Relaxed structures: LiAg2SbS4

A uniaxial stress strained LiAg2SbS4 along [110]. Positive strain is tensile. The atoms and the rest of the lattice relaxed, so that the only stress is the imposed one.

LiAg2SbS4 (I-4), relaxed in SOGGA11 (VASP):
{"group": "I-4", "cell": {"a": 5.987, "c": 11.486}, "sites": [["Ag", "2b", 0, 0, 0.5], ["Ag", "2d", 0, 0.5, 0.75], ["Li", "2a", 0, 0, 0], ["S", "8g", 0.2165, 0.2593, 0.1268], ["Sb", "2c", 0, 0.5, 0.25]]}

LiAg2SbS4 (I-4), -1% uniaxial strain along [110], relaxed in HSE06 (our DFT code):
{"group": "C2", "cell": {"a": 8.114, "b": 11.302, "c": 5.766, "beta": 134.71}, "sites": [["Ag", "2a", 0, 0.501, 0], ["Ag", "2b", 0, 0.7506, 0.5], ["Li", "2a", 0, 0.0004, 0], ["S", "4c", 0.2235, 0.1263, 0.4814], ["S", "4c", 0.2412, 0.3727, 0.9638], ["Sb", "2b", 0, 0.2501, 0.5]]}

LiAg2SbS4 (I-4), -1% uniaxial strain along [110], relaxed in PBEsol (our DFT code):
{"group": "C2", "cell": {"a": 7.945, "b": 11.276, "c": 5.645, "beta": 134.71}, "sites": [["Ag", "2a", 0, 0.4993, 0], ["Ag", "2b", 0, 0.7492, 0.5], ["Li", "2a", 0, 0.9994, 0], ["S", "4c", 0.2333, 0.1256, 0.9797], ["S", "4c", 0.2467, 0.3755, 0.5124], ["Sb", "2b", 0, 0.2499, 0.5]]}

LiAg2SbS4 (I-4), -1% uniaxial strain along [110], relaxed in r2SCAN (our DFT code):
{"group": "C2", "cell": {"a": 8.087, "b": 11.257, "c": 5.746, "beta": 134.71}, "sites": [["Ag", "2a", 0, 0.501, 0], ["Ag", "2b", 0, 0.7507, 0.5], ["Li", "2a", 0, 0.0004, 0], ["S", "4c", 0.2266, 0.1254, 0.4828], ["S", "4c", 0.2429, 0.3735, 0.9688], ["Sb", "2b", 0, 0.2501, 0.5]]}

LiAg2SbS4 (I-4), -1% uniaxial strain along [110], relaxed in SOGGA11 (VASP):
{"group": "C2", "cell": {"a": 8.381, "b": 11.537, "c": 5.957, "beta": 134.67}, "sites": [["Ag", "2a", 0, 0.4992, 0], ["Ag", "2b", 0, 0.7503, 0.5], ["Li", "2a", 0, 0, 0], ["S", "4c", 0.2164, 0.1271, 0.9572], ["S", "4c", 0.2416, 0.3733, 0.5242], ["Sb", "2b", 0, 0.2495, 0.5]]}

LiAg2SbS4 (I-4), -0.5% uniaxial strain along [110], relaxed in HSE06 (our DFT code):
{"group": "C2", "cell": {"a": 8.155, "b": 11.264, "c": 5.78, "beta": 134.85}, "sites": [["Ag", "2a", 0, 0.4996, 0], ["Ag", "2b", 0, 0.7498, 0.5], ["Li", "2a", 0, 0.9997, 0], ["S", "4c", 0.2226, 0.127, 0.9639], ["S", "4c", 0.2416, 0.3735, 0.5184], ["Sb", "2b", 0, 0.2499, 0.5]]}

LiAg2SbS4 (I-4), -0.5% uniaxial strain along [110], relaxed in PBEsol (our DFT code):
{"group": "C2", "cell": {"a": 7.985, "b": 11.234, "c": 5.659, "beta": 134.85}, "sites": [["Ag", "2a", 0, 0.4997, 0], ["Ag", "2b", 0, 0.7497, 0.5], ["Li", "2a", 0, 0.9996, 0], ["S", "4c", 0.2334, 0.1252, 0.9798], ["S", "4c", 0.2463, 0.3753, 0.5124], ["Sb", "2b", 0, 0.2499, 0.5]]}

LiAg2SbS4 (I-4), -0.5% uniaxial strain along [110], relaxed in r2SCAN (our DFT code):
{"group": "C2", "cell": {"a": 8.128, "b": 11.215, "c": 5.761, "beta": 134.86}, "sites": [["Ag", "2a", 0, 0.4997, 0], ["Ag", "2b", 0, 0.7497, 0.5], ["Li", "2a", 0, 0.9996, 0], ["S", "4c", 0.2258, 0.1261, 0.969], ["S", "4c", 0.2433, 0.3744, 0.5169], ["Sb", "2b", 0, 0.2499, 0.5]]}

LiAg2SbS4 (I-4), -0.5% uniaxial strain along [110], relaxed in SOGGA11 (VASP):
{"group": "C2", "cell": {"a": 8.424, "b": 11.517, "c": 5.97, "beta": 134.84}, "sites": [["Ag", "2a", 0, 0.4997, 0], ["Ag", "2b", 0, 0.7503, 0.5], ["Li", "2a", 0, 0.9999, 0], ["S", "4c", 0.2165, 0.127, 0.9573], ["S", "4c", 0.241, 0.3732, 0.5242], ["Sb", "2b", 0, 0.2497, 0.5]]}

LiAg2SbS4 (I-4), +0.5% uniaxial strain along [110], relaxed in HSE06 (our DFT code):
{"group": "C2", "cell": {"a": 8.197, "b": 11.185, "c": 5.81, "beta": 134.86}, "sites": [["Ag", "2a", 0, 0.4995, 0], ["Ag", "2b", 0, 0.2498, 0.5], ["Li", "2a", 0, 0.9998, 0], ["S", "4c", 0.2228, 0.8737, 0.4815], ["S", "4c", 0.2407, 0.6268, 0.9631], ["Sb", "2b", 0, 0.7499, 0.5]]}

LiAg2SbS4 (I-4), +0.5% uniaxial strain along [110], relaxed in PBEsol (our DFT code):
{"group": "C2", "cell": {"a": 8.028, "b": 11.147, "c": 5.688, "beta": 134.85}, "sites": [["Ag", "2a", 0, 0.5002, 0], ["Ag", "2b", 0, 0.2503, 0.5], ["Li", "2a", 0, 0.0004, 0], ["S", "4c", 0.2333, 0.8749, 0.9792], ["S", "4c", 0.2459, 0.6246, 0.5121], ["Sb", "2b", 0, 0.7501, 0.5]]}

LiAg2SbS4 (I-4), +0.5% uniaxial strain along [110], relaxed in r2SCAN (our DFT code):
{"group": "C2", "cell": {"a": 8.169, "b": 11.13, "c": 5.79, "beta": 134.85}, "sites": [["Ag", "2a", 0, 0.4994, 0], ["Ag", "2b", 0, 0.2497, 0.5], ["Li", "2a", 0, 0.9999, 0], ["S", "4c", 0.226, 0.8746, 0.4828], ["S", "4c", 0.2425, 0.626, 0.9682], ["Sb", "2b", 0, 0.75, 0.5]]}

LiAg2SbS4 (I-4), +0.5% uniaxial strain along [110], relaxed in SOGGA11 (VASP):
{"group": "C2", "cell": {"a": 8.463, "b": 11.46, "c": 5.999, "beta": 134.83}, "sites": [["Ag", "2a", 0, 0.5004, 0], ["Ag", "2b", 0, 0.2496, 0.5], ["Li", "2a", 0, 0, 0], ["S", "4c", 0.216, 0.8732, 0.9562], ["S", "4c", 0.2406, 0.6267, 0.524], ["Sb", "2b", 0, 0.7503, 0.5]]}

LiAg2SbS4 (I-4), +1% uniaxial strain along [110], relaxed in HSE06 (our DFT code):
{"group": "C2", "cell": {"a": 8.198, "b": 11.146, "c": 5.825, "beta": 134.72}, "sites": [["Ag", "2a", 0, 0.499, 0], ["Ag", "2b", 0, 0.2497, 0.5], ["Li", "2a", 0, 0.9996, 0], ["S", "4c", 0.2229, 0.874, 0.4817], ["S", "4c", 0.2403, 0.6269, 0.9623], ["Sb", "2b", 0, 0.7498, 0.5]]}

LiAg2SbS4 (I-4), +1% uniaxial strain along [110], relaxed in PBEsol (our DFT code):
{"group": "C2", "cell": {"a": 8.03, "b": 11.102, "c": 5.702, "beta": 134.7}, "sites": [["Ag", "2a", 0, 0.5005, 0], ["Ag", "2b", 0, 0.2505, 0.5], ["Li", "2a", 0, 0.0008, 0], ["S", "4c", 0.2329, 0.8747, 0.9787], ["S", "4c", 0.2457, 0.6242, 0.5117], ["Sb", "2b", 0, 0.7502, 0.5]]}

LiAg2SbS4 (I-4), +1% uniaxial strain along [110], relaxed in r2SCAN (our DFT code):
{"group": "C2", "cell": {"a": 8.171, "b": 11.087, "c": 5.805, "beta": 134.72}, "sites": [["Ag", "2a", 0, 0.4989, 0], ["Ag", "2b", 0, 0.2495, 0.5], ["Li", "2a", 0, 0.9996, 0], ["S", "4c", 0.2261, 0.8749, 0.483], ["S", "4c", 0.2421, 0.6261, 0.9675], ["Sb", "2b", 0, 0.7499, 0.5]]}

LiAg2SbS4 (I-4), +1% uniaxial strain along [110], relaxed in SOGGA11 (VASP):
{"group": "C2", "cell": {"a": 8.459, "b": 11.436, "c": 6.011, "beta": 134.67}, "sites": [["Ag", "2a", 0, 0.5007, 0], ["Ag", "2b", 0, 0.2491, 0.5], ["Li", "2a", 0, 0.0001, 0], ["S", "4c", 0.2154, 0.8732, 0.9552], ["S", "4c", 0.2405, 0.6266, 0.5238], ["Sb", "2b", 0, 0.7506, 0.5]]}

LiAg2SbS4 (I-4), +1% uniaxial strain along [110], other dimensions held, relaxed in HSE06 (our DFT code):
{"group": "C2", "cell": {"a": 8.196, "b": 11.225, "c": 5.824, "beta": 134.71}, "sites": [["Ag", "2a", 0, 0.499, 0], ["Ag", "2b", 0, 0.2497, 0.5], ["Li", "2a", 0, 0.9995, 0], ["S", "4c", 0.2231, 0.8736, 0.4825], ["S", "4c", 0.2398, 0.6274, 0.962], ["Sb", "2b", 0, 0.7498, 0.5]]}

LiAg2SbS4 (I-4), +1% uniaxial strain along [110], other dimensions held, relaxed in PBEsol (our DFT code):
{"group": "C2", "cell": {"a": 8.025, "b": 11.191, "c": 5.703, "beta": 134.71}, "sites": [["Ag", "2a", 0, 0.4993, 0], ["Ag", "2b", 0, 0.2494, 0.5], ["Li", "2a", 0, 0.9993, 0], ["S", "4c", 0.2343, 0.8754, 0.4891], ["S", "4c", 0.245, 0.6257, 0.9784], ["Sb", "2b", 0, 0.7498, 0.5]]}

LiAg2SbS4 (I-4), +1% uniaxial strain along [110], other dimensions held, relaxed in r2SCAN (our DFT code):
{"group": "C2", "cell": {"a": 8.169, "b": 11.173, "c": 5.805, "beta": 134.71}, "sites": [["Ag", "2a", 0, 0.499, 0], ["Ag", "2b", 0, 0.2494, 0.5], ["Li", "2a", 0, 0.9995, 0], ["S", "4c", 0.2264, 0.8745, 0.484], ["S", "4c", 0.2417, 0.6266, 0.9672], ["Sb", "2b", 0, 0.7499, 0.5]]}

LiAg2SbS4 (I-4), +1% uniaxial strain along [110], other dimensions held, relaxed in SOGGA11 (VASP):
{"group": "C2", "cell": {"a": 8.466, "b": 11.488, "c": 6.016, "beta": 134.71}, "sites": [["Ag", "2a", 0, 0.4991, 0], ["Ag", "2b", 0, 0.2508, 0.5], ["Li", "2a", 0, 0.0001, 0], ["S", "4c", 0.2164, 0.8732, 0.4762], ["S", "4c", 0.2394, 0.6271, 0.9549], ["Sb", "2b", 0, 0.7494, 0.5]]}
